Relaxed structures: Cs2LiCoC6N6

One point defect at a time was put into Cs2LiCoC6N6: N-on-C antisite; N vacancy; Cs vacancy. The perfect cell has 32 atoms. Its lattice was held, and the atoms relaxed.

Cs2LiCoC6N6 (Fm-3m), relaxed in r2SCAN:
{"group": "Fm-3m", "cell": {"a": 10.462}, "sites": [["C", "24e", 0, 0, 0.3213], ["Co", "4b", 0, 0, 0.5], ["Cs", "8c", 0.25, 0.25, 0.25], ["Li", "4a", 0, 0, 0], ["N", "24e", 0, 0, 0.2103]]}

A neutral N-on-C antisite in Cs2LiCoC6N6 (Fm-3m), 32-atom cell, spin-polarized, relaxed in r2SCAN:
32
Lattice="-5.2311 -5.2311 0 -5.2311 5.2311 0 0 0 -10.4621" pbc="T T T"
C -5.18 -1.898 -10.46
N -5.155 -3.059 -10.443
N -8.233 -0.07 -10.404
C -7.07 -0.059 -10.436
C -5.157 0.009 -8.604
N -0.138 -0.057 -8.258
Cs -7.772 2.525 -8.102
Cs -7.828 -2.516 -7.895
N -5.137 0.067 -7.443
C -0.045 -0.002 -7.095
N -5.898 -2.238 -5.251
Li -5.391 0.353 -5.258
C -8.441 0.539 -5.285
N -7.318 0.85 -5.306
C -5.606 -3.37 -5.244
N -3.349 -0.491 -5.206
Co -10.28 0.073 -5.239
N -4.55 2.314 -5.222
C -4.746 3.464 -5.229
N -2.445 -1.104 -5.124
C -10.409 0.03 -3.374
N -5.229 0.047 -3.053
Cs -7.811 -2.553 -2.567
Cs -7.835 2.399 -2.363
N -10.43 0.004 -2.207
C -5.219 -0.01 -1.892
C -3.338 -0.013 -0.055
N -2.178 -0.009 -0.083
Co -5.202 -0.03 -0.016
C -5.212 1.837 -0.025
N -5.23 2.998 -0.028
Li -5.255 5.196 -0.007

A neutral N-on-C antisite in Cs2LiCoC6N6 (Fm-3m), 32-atom cell, spin-polarized, relaxed in PBEsol:
32
Lattice="-5.2017 -5.2017 0 -5.2017 5.2017 0 0 0 -10.4034" pbc="T T T"
N -5.102 2.978 -10.388
C -7.005 -0.021 -10.305
N -8.172 0.002 -10.206
C -5.056 -0.024 -8.585
N -0.295 -0.027 -8.201
Cs -7.638 2.639 -8.059
Cs -7.758 -2.425 -7.785
N -5.022 0.013 -7.416
C -0.142 0.019 -7.036
C -8.451 0.531 -5.358
N -7.319 0.834 -5.438
Li -5.387 0.327 -5.272
C -5.589 -3.366 -5.181
N -5.897 -2.229 -5.175
Co -10.235 0.073 -5.216
N -4.559 2.295 -5.224
C -4.747 3.455 -5.226
N -3.345 -0.478 -5.078
N -2.412 -1.01 -4.82
C -10.236 0.014 -3.372
N -5.322 0.086 -3.055
Cs -7.803 -2.514 -2.558
Cs -7.81 2.275 -2.321
N -10.173 -0.035 -2.199
C -5.257 0.009 -1.888
C -3.316 -0.082 -0.161
N -2.151 -0.125 -0.25
N -5.193 -3.061 -0.027
C -5.186 -1.891 -0.034
Co -5.159 -0.04 -0.034
C -5.117 1.809 -0.01
Li -5.209 5.161 -0.012

A neutral N vacancy in Cs2LiCoC6N6 (Fm-3m), 32-atom cell, spin-polarized, relaxed in r2SCAN:
31
Lattice="-5.2311 -5.2311 0 -5.2311 5.2311 0 0 0 -10.4621" pbc="T T T"
C -5.182 0 -8.586
N -0.042 0 -8.271
Cs -2.615 -2.603 -7.86
Cs -2.615 2.603 -7.86
N -5.122 0 -7.425
C -0.083 0 -7.109
C -5.281 -3.358 -5.231
N -5.174 -2.199 -5.231
C -8.565 0 -5.231
N -7.402 0 -5.231
Li -5.345 0 -5.231
C -1.889 0 -5.231
Co -0.115 0 -5.231
N -5.174 2.199 -5.231
C -5.281 3.358 -5.231
C -0.083 0 -3.353
N -5.122 0 -3.037
Cs -2.615 -2.603 -2.602
Cs -2.615 2.603 -2.602
N -0.042 0 -2.191
C -5.182 0 -1.876
N -5.22 -3.031 0
C -5.219 -1.869 0
N -8.249 0 0
C -7.087 0 0
Co -5.216 0 0
C -3.349 0 0
N -2.188 0 0
Li 0.001 0 0
C -5.219 1.869 0
N -5.22 3.031 0

A neutral N vacancy in Cs2LiCoC6N6 (Fm-3m), 32-atom cell, spin-polarized, relaxed in PBEsol:
31
Lattice="-5.2017 -5.2017 0 -5.2017 5.2017 0 0 0 -10.4034" pbc="T T T"
C -5.162 0 -8.548
N -0.074 0 -8.232
Cs -2.584 -2.522 -7.809
Cs -2.584 2.522 -7.809
N -5.082 0 -7.38
C -0.084 0 -7.061
C -5.215 -3.346 -5.202
N -5.104 -2.179 -5.202
C -8.513 0 -5.202
N -7.344 0 -5.202
Li -5.294 0 -5.202
C -1.861 0 -5.202
Co -0.094 0 -5.202
N -5.104 2.179 -5.202
C -5.215 3.346 -5.202
C -0.084 0 -3.342
N -5.082 0 -3.024
Cs -2.584 -2.522 -2.595
Cs -2.584 2.522 -2.595
N -0.074 0 -2.171
C -5.162 0 -1.855
N -5.221 -3.02 0
C -5.216 -1.85 0
N -8.231 0 0
C -7.062 0 0
Co -5.208 0 0
C -3.362 0 0
N -2.192 0 0
Li -0.014 0 0
C -5.216 1.85 0
N -5.221 3.02 0

A neutral Cs vacancy in Cs2LiCoC6N6 (Fm-3m), 32-atom cell, spin-polarized, relaxed in PBEsol:
{"group": "P-4m2", "cell": {"a": 7.356, "c": 10.403}, "sites": [["C", "2g", 0, 0.5, 0.5665], ["C", "2g", 0, 0.5, 0.9234], ["C", "8l", 0.1793, 0.3223, 0.7495], ["Co", "2g", 0, 0.5, 0.7449], ["Cs", "1a", 0, 0, 0], ["Cs", "1b", 0.5, 0.5, 0], ["Cs", "1c", 0.5, 0.5, 0.5], ["Li", "2g", 0, 0.5, 0.2474], ["N", "2g", 0, 0.5, 0.0358], ["N", "2g", 0, 0.5, 0.4541], ["N", "8l", 0.2132, 0.2941, 0.2416]]}

A neutral Cs vacancy in Cs2LiCoC6N6 (Fm-3m), 32-atom cell, spin-polarized, relaxed in r2SCAN (second run):
{"group": "P-4m2", "cell": {"a": 7.399, "c": 10.463}, "sites": [["C", "2g", 0, 0.5, 0.5655], ["C", "2g", 0, 0.5, 0.9234], ["C", "8l", 0.1807, 0.3222, 0.7491], ["Co", "2g", 0, 0.5, 0.744], ["Cs", "1a", 0, 0, 0], ["Cs", "1b", 0.5, 0.5, 0], ["Cs", "1c", 0.5, 0.5, 0.5], ["Li", "2g", 0, 0.5, 0.2469], ["N", "2g", 0, 0.5, 0.0343], ["N", "2g", 0, 0.5, 0.4544], ["N", "8l", 0.2142, 0.2936, 0.2415]]}
